Relaxed structures: CdSnZnO3

Films of CdSnZnO3 with (010) faces were cut to different thicknesses. Each has the bulk's composition, and bare surfaces. Indices refer to the conventional cell of the ordered crystal (P21/m). The in-plane lattice was held at the bulk's, and all atoms relaxed.

CdSnZnO3 (P21/m), relaxed in PBEsol:
{"group": "P2_1/m", "cell": {"a": 5.159, "b": 4.274, "c": 7.548, "beta": 90.93}, "sites": [["Cd", "2e", 0.32, 0.25, 0.8434], ["O", "2e", 0.1992, 0.75, 0.7539], ["O", "2e", 0.259, 0.75, 0.2446], ["O", "2e", 0.2979, 0.25, 0.4668], ["Sn", "2e", 0.1925, 0.25, 0.2015], ["Zn", "2e", 0.3022, 0.75, 0.5061]]}

CdSnZnO3 (P21/m), relaxed in r2SCAN:
{"group": "P2_1/m", "cell": {"a": 5.172, "b": 4.292, "c": 7.551, "beta": 90.74}, "sites": [["Cd", "2e", 0.3151, 0.25, 0.8391], ["O", "2e", 0.1934, 0.75, 0.7517], ["O", "2e", 0.2558, 0.75, 0.2446], ["O", "2e", 0.3011, 0.25, 0.4663], ["Sn", "2e", 0.1953, 0.25, 0.2021], ["Zn", "2e", 0.3003, 0.75, 0.505]]}

The (010) surface of CdSnZnO3 (P21/m), 4.4 Å film, relaxed in HSE06:
12
Lattice="7.6676 0.0512 0 -0.0548 5.2605 0 0 0 15.2116" pbc="T T F"
O 3.45 1.735 6.338
Cd 6.497 1.742 6.521
O 5.708 3.763 6.563
Sn 1.614 1.069 6.667
Zn 3.752 3.656 6.677
O 1.989 4.39 6.84
O 5.624 0.921 8.371
Zn 3.86 1.655 8.535
Sn 5.998 4.243 8.545
O 1.905 1.549 8.649
Cd 1.116 3.57 8.691
O 4.163 3.577 8.873

The (010) surface of CdSnZnO3 (P21/m), 4.4 Å film, relaxed in PBEsol:
12
Lattice="7.5475 0.0029 0 -0.0864 5.1594 0 0 0 15.2116" pbc="T T F"
O 3.483 1.651 6.346
Cd 6.272 1.626 6.526
Sn 1.566 1.047 6.582
O 5.639 3.732 6.599
Zn 3.699 3.607 6.686
O 1.904 4.234 6.721
O 5.558 0.929 8.491
Zn 3.762 1.555 8.526
O 1.822 1.43 8.613
Sn 5.895 4.115 8.629
Cd 1.189 3.537 8.686
O 3.978 3.511 8.866

The (010) surface of CdSnZnO3 (P21/m), 4.4 Å film, relaxed in r2SCAN:
12
Lattice="7.5659 0.0144 0 -0.0787 5.1708 0 0 0 15.2116" pbc="T T F"
O 3.521 1.668 6.344
Sn 1.585 1.069 6.542
Cd 6.19 1.586 6.499
O 5.667 3.749 6.639
Zn 3.73 3.634 6.67
O 1.945 4.277 6.713
O 5.542 0.908 8.499
Zn 3.757 1.552 8.541
O 1.82 1.436 8.572
Cd 1.298 3.599 8.712
Sn 5.902 4.116 8.67
O 3.966 3.517 8.868

The (010) surface of CdSnZnO3 (P21/m), 4.4 Å film, relaxed in r2SCAN+D3(BJ):
12
Lattice="7.5219 -0.0155 0 -0.0979 5.0312 0 0 0 15.2116" pbc="T T F"
O 3.553 1.568 6.344
Sn 1.562 1.039 6.487
Cd 6.03 1.442 6.468
O 1.898 4.093 6.645
Zn 3.714 3.559 6.652
O 5.641 3.699 6.668
O 1.783 1.317 8.544
O 5.526 0.923 8.566
Zn 3.71 1.457 8.559
Cd 1.394 3.574 8.743
Sn 5.862 3.977 8.725
O 3.871 3.448 8.867

The (010) surface of CdSnZnO3 (P21/m), 6.6 Å film, relaxed in HSE06:
18
Lattice="7.6676 0.0512 0 -0.0548 5.2605 0 0 0 17.4232" pbc="T T F"
O 3.474 1.632 6.612
O 5.679 3.813 6.612
Sn 1.604 0.985 6.656
Cd 6.559 1.874 6.682
Zn 3.75 3.629 6.673
O 1.945 4.303 6.722
O 5.757 1.02 8.712
O 1.717 1.422 8.712
Zn 3.847 1.624 8.712
Cd 1.123 3.673 8.712
O 4.042 3.664 8.712
Sn 5.995 4.259 8.712
Cd 6.559 1.874 10.742
O 1.945 4.303 10.701
Sn 1.604 0.985 10.768
O 3.474 1.632 10.811
Zn 3.75 3.629 10.75
O 5.679 3.813 10.812

The (010) surface of CdSnZnO3 (P21/m), 6.6 Å film, relaxed in PBEsol:
18
Lattice="7.5475 0.0029 0 -0.0864 5.1594 0 0 0 17.4232" pbc="T T F"
Sn 1.553 0.958 6.616
O 3.473 1.557 6.608
O 5.591 3.772 6.58
Cd 6.362 1.764 6.65
Zn 3.68 3.579 6.663
O 1.857 4.145 6.662
O 5.676 1.014 8.712
O 1.684 1.34 8.712
Zn 3.764 1.547 8.712
Cd 1.133 3.591 8.712
O 3.929 3.602 8.712
Sn 5.921 4.141 8.712
Sn 1.553 0.958 10.807
O 3.473 1.557 10.815
Cd 6.362 1.764 10.773
Zn 3.68 3.579 10.76
O 5.591 3.772 10.843
O 1.857 4.145 10.762

The (010) surface of CdSnZnO3 (P21/m), 6.6 Å film, relaxed in r2SCAN:
18
Lattice="7.5659 0.0144 0 -0.0787 5.1708 0 0 0 17.4232" pbc="T T F"
Sn 1.574 0.999 6.602
O 3.518 1.584 6.596
Cd 6.207 1.68 6.595
O 5.626 3.799 6.575
Zn 3.714 3.627 6.666
O 1.907 4.209 6.682
O 5.677 0.972 8.712
O 1.716 1.354 8.712
Zn 3.774 1.544 8.712
Cd 1.16 3.621 8.712
O 3.986 3.58 8.712
Sn 5.969 4.122 8.712
O 1.907 4.209 10.741
Sn 1.574 0.999 10.821
O 3.518 1.584 10.828
Cd 6.207 1.68 10.828
Zn 3.714 3.627 10.758
O 5.626 3.799 10.849

The (010) surface of CdSnZnO3 (P21/m), 6.6 Å film, relaxed in r2SCAN+D3(BJ):
18
Lattice="7.5219 -0.0155 0 -0.0979 5.0312 0 0 0 17.4232" pbc="T T F"
Cd 5.96 1.483 6.505
O 5.608 3.772 6.549
Sn 1.557 0.995 6.562
O 3.555 1.509 6.565
Zn 3.706 3.585 6.662
O 1.88 4.057 6.654
O 5.665 0.955 8.712
O 1.735 1.27 8.712
Zn 3.75 1.451 8.712
Cd 1.175 3.531 8.712
O 3.972 3.484 8.712
Sn 5.973 3.965 8.712
Zn 3.706 3.585 10.761
O 1.88 4.057 10.769
Sn 1.557 0.995 10.861
O 3.555 1.509 10.858
Cd 5.96 1.483 10.918
O 5.608 3.772 10.874

The (010) surface of CdSnZnO3 (P21/m), 8.8 Å film, relaxed in HSE06:
24
Lattice="7.6676 0.0512 0 -0.0548 5.2605 0 0 0 19.6348" pbc="T T F"
Sn 1.645 1.089 6.639
O 3.627 1.692 6.604
Cd 6.093 1.732 6.6
O 5.668 3.894 6.629
Zn 3.746 3.722 6.779
O 1.988 4.393 6.858
O 5.727 0.999 8.72
O 1.777 1.515 8.662
Sn 6.08 4.258 8.679
Zn 3.82 1.628 8.766
Cd 1.147 3.674 8.791
O 4.143 3.686 8.869
O 3.469 1.625 10.766
Cd 6.466 1.638 10.844
Zn 3.793 3.684 10.869
O 1.886 4.313 10.915
Sn 1.533 1.054 10.956
O 5.836 3.797 10.973
O 5.625 0.918 12.777
Zn 3.866 1.59 12.856
O 1.945 1.417 13.006
Cd 1.519 3.579 13.035
O 3.986 3.62 13.03
Sn 5.968 4.223 12.996

The (010) surface of CdSnZnO3 (P21/m), 8.8 Å film, relaxed in PBEsol:
24
Lattice="7.5475 0.0029 0 -0.0864 5.1594 0 0 0 19.6348" pbc="T T F"
Sn 1.578 1.042 6.599
O 3.588 1.615 6.586
Cd 6.001 1.633 6.563
O 5.581 3.841 6.599
Zn 3.679 3.656 6.755
O 1.887 4.216 6.772
O 5.658 0.997 8.723
O 1.734 1.406 8.65
Sn 5.994 4.138 8.677
Zn 3.751 1.547 8.751
Cd 1.159 3.588 8.784
O 4.017 3.617 8.861
O 3.445 1.545 10.774
Cd 6.302 1.574 10.851
Zn 3.71 3.616 10.883
O 1.803 4.165 10.912
Sn 1.467 1.024 10.958
O 5.727 3.757 10.985
O 5.574 0.947 12.863
Zn 3.782 1.507 12.88
O 1.88 1.321 13.036
O 3.873 3.547 13.049
Sn 5.883 4.121 13.036
Cd 1.46 3.529 13.072

The (010) surface of CdSnZnO3 (P21/m), 8.8 Å film, relaxed in r2SCAN:
24
Lattice="7.5659 0.0144 0 -0.0787 5.1708 0 0 0 19.6348" pbc="T T F"
Cd 5.973 1.612 6.532
Sn 1.598 1.055 6.58
O 3.6 1.633 6.563
O 5.605 3.862 6.598
Zn 3.702 3.673 6.74
O 1.922 4.255 6.775
O 1.752 1.412 8.629
O 5.657 0.985 8.713
Sn 6.011 4.149 8.667
Zn 3.756 1.549 8.758
Cd 1.182 3.614 8.782
O 4.044 3.615 8.853
O 3.443 1.57 10.782
Cd 6.305 1.572 10.853
Zn 3.731 3.636 10.877
O 1.831 4.201 10.922
Sn 1.476 1.036 10.968
O 5.735 3.773 11.006
O 5.565 0.93 12.86
Zn 3.785 1.512 12.895
O 1.882 1.323 13.036
Cd 1.514 3.573 13.103
O 3.887 3.552 13.072
Sn 5.889 4.13 13.054

The (010) surface of CdSnZnO3 (P21/m), 8.8 Å film, relaxed in r2SCAN+D3(BJ):
24
Lattice="7.5219 -0.0155 0 -0.0979 5.0312 0 0 0 19.6348" pbc="T T F"
Sn 1.567 1.016 6.543
O 3.584 1.541 6.53
Cd 5.916 1.463 6.475
O 5.575 3.807 6.574
Zn 3.679 3.581 6.714
O 1.869 4.069 6.717
O 1.739 1.303 8.607
O 5.639 0.981 8.704
Sn 5.977 4.002 8.656
Zn 3.724 1.454 8.755
Cd 1.187 3.521 8.774
O 3.992 3.528 8.84
O 3.432 1.487 10.795
Cd 6.236 1.494 10.861
Zn 3.7 3.562 10.88
O 1.785 4.035 10.93
Sn 1.447 1.014 10.979
O 5.685 3.712 11.028
O 5.555 0.947 12.918
Zn 3.745 1.435 12.921
O 1.849 1.209 13.061
O 3.84 3.475 13.104
Sn 5.857 4 13.092
Cd 1.508 3.553 13.16
